Magnetic moments of HfCrO4 (P21/c)

The starting structure is Materials Project mp-1980701. With Hf_pv and the usual pseudopotentials for O and N, hafnium's oxides and nitrides have formation energies up to about 0.1 eV per atom more negative than with more precise ones.

Method
VASP relaxed the atoms and the lattice in PBE+U, with PBE PAW potentials (O, Cr_pv, Hf_pv), a 520 eV cutoff, Gaussian smearing of 0.05 eV, U = 3.7 eV on Cr d and 5×5×2 k-points along the computed cell's own vectors. r2SCAN was run once at that geometry, with no U, from the same starting spins. Its potential for Cr has the 3p shell in the core. The spins are collinear and spin–orbit coupling is left out, so no moment has an orbital part. An atom's moment is the part within a sphere round it, so the atoms' moments needn't add up to the cell's. In a test, such moments on V to Ni lay typically 0.2 to 0.4 μB from measured ordered moments. In a test, a search of spin orders like the one below ended with antiparallel spins for three in four known antiferromagnets, and with parallel ones for seven in eight ferromagnets.

Computing times, on virtual CPUs of a shared Intel Xeon server
Method | k-points | Work | Runs | Total CPU time
PBE+U (VASP) | 5×5×2 | 1 cell of 24 atoms, relaxed | 5 | 2.5 h
r2SCAN (VASP) | 5×5×2 | 1 cell of 24 atoms, fixed geometry | 1 | 63 min
A total includes any relaxation, mostly from another method's geometry, and further runs for band edges, spin states, other properties or references, whose cells and meshes can differ.

The PBE+U formation energy is against the pure elements, each relaxed by the same method but with no U on Cr. It includes the fitted corrections of Wang et al. (2021) that the Materials Project uses: −0.687 eV for each O and −1.999 eV for each Cr. In a test on known compounds, such values lay typically 0.05 eV per atom from measured enthalpies, and over 0.18 in one case of ten. It doesn't show whether the crystal is stable against other compounds.

Results
Net spin moment of the 24-atom cell: PBE+U gives 8.00 μB, r2SCAN gives 8.00 μB
Formation energy: PBE+U gives −2.983 eV/atom
Volume: PBE+U gives 11.25 Å³ per atom

In PBE+U the state given has parallel spins, and a gap at the computed k-points. Its spins started with sizes of 4 μB on Cr. The crystal was first relaxed from a start with parallel spins, and two other patterns of signs were then tried at that geometry. The first state is the one given. The nearest other had antiparallel spins that cancel, and lay 3 meV per atom of Cr above it. So small a difference leaves the true order open. The relaxation kept the symmetry of the atoms and their starting spins. Any distortions of under 0.02 Å were then averaged out.

Structure
The crystal is monoclinic, P21/c (No. 14), with a = 4.907 Å, b = 4.698 Å, c = 11.710 Å, β = 91.1°. These and the sites are of the conventional cell, and the computed one has 24 atoms.

Element | Site | Position | Spin moment in PBE+U (μB) | Spin moment in r2SCAN (μB)
O | 4e | 0.5889, 0.2825, 0.3139 | −0.08 | −0.08
O | 4e | 0.0874, 0.2274, 0.1884 | −0.01 | 0.00
O | 4e | 0.5644, 0.2324, 0.0536 | −0.06 | −0.06
O | 4e | 0.0723, 0.2768, 0.4456 | −0.03 | −0.02
Cr | 4e | 0.2583, 0.9971, 0.0686 | 2.13 | 2.09
Hf | 4e | 0.2375, 0.0045, 0.3306 | 0.03 | 0.04